Relaxed structures: MnB

In MnB, every Mn atom was replaced by Cr or Fe. Each began in the structure of MnB, and the atoms and the lattice relaxed within its symmetry.

MnB (Pnma), spin-polarized, relaxed in PBEsol (GPAW):
{"group": "Pnma", "cell": {"a": 5.38, "b": 2.971, "c": 4.077}, "sites": [["B", "4c", 0.0341, 0.25, 0.3833], ["Mn", "4c", 0.1758, 0.25, 0.877]]}

MnB (Pnma), spin-polarized, relaxed in LDA (CP2K):
{"group": "Pnma", "cell": {"a": 5.322, "b": 2.929, "c": 4.039}, "sites": [["B", "4c", 0.0341, 0.25, 0.3835], ["Mn", "4c", 0.1754, 0.25, 0.8767]]}

CrB (Pnma), relaxed in PBEsol (GPAW):
{"group": "Pnma", "cell": {"a": 5.453, "b": 2.896, "c": 4.151}, "sites": [["B", "4c", 0.0351, 0.25, 0.388], ["Cr", "4c", 0.177, 0.25, 0.8821]]}

CrB (Pnma), relaxed in LDA (CP2K):
{"group": "Pnma", "cell": {"a": 5.404, "b": 2.866, "c": 4.114}, "sites": [["B", "4c", 0.0351, 0.25, 0.3884], ["Cr", "4c", 0.1769, 0.25, 0.8823]]}
